Relaxed structures: Si3C

In Si3C, one C atom in 9 was replaced by B, N or O. All runs used one cell of 36 atoms, in which the atoms and the lattice relaxed.

Si3C (P3m1), relaxed in PBE (VASP):
{"group": "P3m1", "cell": {"a": 3.409, "c": 5.905}, "sites": [["C", "1a", 0, 0, 0.4355], ["Si", "1a", 0, 0, 0.1096], ["Si", "1b", "1/3", "2/3", 0.5275], ["Si", "1b", "1/3", "2/3", 0.9274]]}

Si3C (P3m1), relaxed in LAK (VASP):
{"group": "P3m1", "cell": {"a": 3.445, "c": 5.855}, "sites": [["C", "1a", 0, 0, 0.5664], ["Si", "1a", 0, 0, 0.8964], ["Si", "1b", "1/3", "2/3", 0.0675], ["Si", "1b", "1/3", "2/3", 0.4697]]}

B substituting for C in Si3C (P3m1), 1 in 9, relaxed in PBE (VASP):
{"group": "R3m", "cell": {"a": 10.255, "c": 17.775}, "sites": [["B", "3a", 0, 0, 0.1859], ["C", "3a", 0, 0, 0.5218], ["C", "3a", 0, 0, 0.8561], ["C", "18c", 0.0014, 0.3369, 0.188], ["Si", "3a", 0, 0, 0.2986], ["Si", "3a", 0, 0, 0.6305], ["Si", "3a", 0, 0, 0.9655], ["Si", "9b", 0.1059, 0.553, 0.8234], ["Si", "9b", 0.1073, 0.5536, 0.69], ["Si", "9b", 0.1093, 0.5547, 0.1579], ["Si", "9b", 0.1105, 0.5552, 0.3576], ["Si", "9b", 0.1111, 0.2221, 0.3587], ["Si", "9b", 0.1111, 0.2222, 0.8246], ["Si", "18c", 0.0002, 0.3348, 0.9629]]}

N substituting for C in Si3C (P3m1), 1 in 9, relaxed in PBE (VASP):
{"group": "R3m", "cell": {"a": 10.264, "c": 17.635}, "sites": [["C", "3a", 0, 0, 0.5218], ["C", "3a", 0, 0, 0.8563], ["C", "18c", 0.0007, 0.3319, 0.5217], ["N", "3a", 0, 0, 0.1856], ["Si", "3a", 0, 0, 0.2904], ["Si", "3a", 0, 0, 0.6307], ["Si", "3a", 0, 0, 0.9658], ["Si", "9b", 0.1022, 0.5511, 0.8242], ["Si", "9b", 0.1084, 0.2167, 0.356], ["Si", "9b", 0.1088, 0.5544, 0.691], ["Si", "9b", 0.1108, 0.2216, 0.4902], ["Si", "9b", 0.1109, 0.2218, 0.6916], ["Si", "9b", 0.111, 0.222, 0.8252], ["Si", "18c", 0.0017, 0.3341, 0.2974]]}

O substituting for C in Si3C (P3m1), 1 in 9, relaxed in PBE (VASP):
36
Lattice="0 5.9499 5.8368 -5.0439 3.0434 -5.9069 -5.0439 -3.0434 5.9069" pbc="T T T"
O -5.049 1.966 -2.178
Si -5.049 3.607 -2.081
Si -8.317 1.078 0.392
Si -1.781 1.078 0.392
Si -6.282 3.822 0.353
Si -3.816 3.822 0.353
Si -5.049 7.016 0.393
Si -5.049 1.458 0.479
Si -8.176 1.203 2.716
Si -1.921 1.203 2.716
Si -6.716 3.94 2.746
Si -3.382 3.94 2.746
Si -5.049 6.58 2.714
Si -5.049 0.967 2.801
C -8.345 3.076 3.331
C -1.752 3.076 3.331
C -6.73 5.825 3.302
C -3.367 5.825 3.302
C -6.694 0.013 3.361
C -3.404 0.013 3.361
C -5.049 2.951 3.394
Si -6.589 5.982 5.231
Si -3.509 5.982 5.231
Si -6.869 0.039 5.267
Si -3.229 0.039 5.267
Si -8.417 2.868 5.251
Si -5.049 2.947 5.307
Si -1.681 2.868 5.251
Si -5.049 0.949 6.346
Si -6.753 3.992 6.343
Si -3.345 3.992 6.343
Si -5.049 0.965 8.705
Si -6.75 3.92 8.695
Si -3.348 3.92 8.695
C -5.049 2.948 9.265
Si -5.049 2.956 11.198

O substituting for C in Si3C (P3m1), 1 in 9, relaxed in LAK (VASP):
36
Lattice="0 5.9928 5.8088 -5.0826 3.043 -5.8559 -5.0826 -3.043 5.8559" pbc="T T T"
O -5.088 1.961 -2.21
Si -5.088 3.572 -2.083
Si -6.336 3.847 0.311
Si -3.839 3.847 0.311
Si -8.404 1.078 0.393
Si -1.771 1.078 0.393
Si -5.088 7.038 0.386
Si -5.088 1.41 0.458
Si -8.251 1.218 2.716
Si -1.925 1.218 2.716
Si -6.759 3.97 2.736
Si -3.416 3.97 2.736
Si -5.088 6.61 2.709
Si -5.088 0.994 2.781
C -6.745 0.037 3.347
C -3.431 0.037 3.347
C -8.399 3.098 3.319
C -1.777 3.098 3.319
C -6.773 5.858 3.302
C -3.402 5.858 3.302
C -5.088 2.982 3.383
Si -8.476 2.923 5.247
Si -1.7 2.923 5.247
Si -6.68 6.037 5.237
Si -3.496 6.037 5.237
Si -6.906 0.032 5.251
Si -3.269 0.032 5.251
Si -5.088 2.986 5.293
Si -5.088 0.989 6.286
Si -6.789 4.019 6.288
Si -3.386 4.019 6.288
Si -5.088 1.005 8.632
Si -6.8 3.958 8.624
Si -3.375 3.958 8.624
C -5.088 2.987 9.22
Si -5.088 2.999 11.157
